Crystal record: Hg4Zn3Se2Te5 (R3m)

The starting structure is that of HgTe (F-43m), with 2/7 of the Te replaced by Se and 3/7 of the Hg replaced by Zn in one ordered arrangement.

We optimised the atoms and lattice with plane-wave r2SCAN in VASP, keeping the symmetry. For comparison we relaxed it with PBEsol (VASP), the machine-learned potential PET-OMat-S and BEEF-vdW (VASP).

Computing times, on virtual CPUs of a shared Intel Xeon server
Method | k-points | One run
r2SCAN (VASP) | 7×7×7 | 7.4 min on 16 CPUs
PBEsol (VASP) | 7×7×7 | 4.6 min on 4 CPUs
BEEF-vdW (VASP) | 7×7×7 | 4.1 min on 8 CPUs
PET-OMat-S | n/a | under 1 s on 1 CPU
One run is the wall time to compute the 14-atom cell from scratch, at fixed geometry with those k-points, plus any analysis of its bands, orbitals and charges, which differs between methods.

BEEF-vdW is a GGA with nonlocal correlation for dispersion forces, fitted with surface chemistry in mind.

Trigonal, R3m (No. 160, hexagonal axes), with a = 4.423 Å, c = 76.288 Å
Zn 3a (0, 0, 0.7170), 3a (0, 0, 0.4243), 3a (0, 0, 0.2866)
Se 3a (0, 0, 0.7492), 3a (0, 0, 0.8934)
Te 3a (0, 0, 0.0395), 3a (0, 0, 0.4589), 3a (0, 0, 0.1771), 3a (0, 0, 0.6091), 3a (0, 0, 0.3211)
Hg 3a (0, 0, 0.0027), 3a (0, 0, 0.1405), 3a (0, 0, 0.8587), 3a (0, 0, 0.5720)

Property | r2SCAN | PBEsol | PET-OMat-S | BEEF-vdW
Formation energy (eV/atom) | −0.354 | −0.258 | −0.293 | −0.226
Volume per atom (Å³) | 30.78 | 30.07 | 31.97 | 32.90
Bulk modulus (GPa) | n/a | n/a | 39 | n/a

It has no band gap in r2SCAN.

At 0 K, PET-OMat-S finds no imaginary vibration in a supercell of 56 atoms.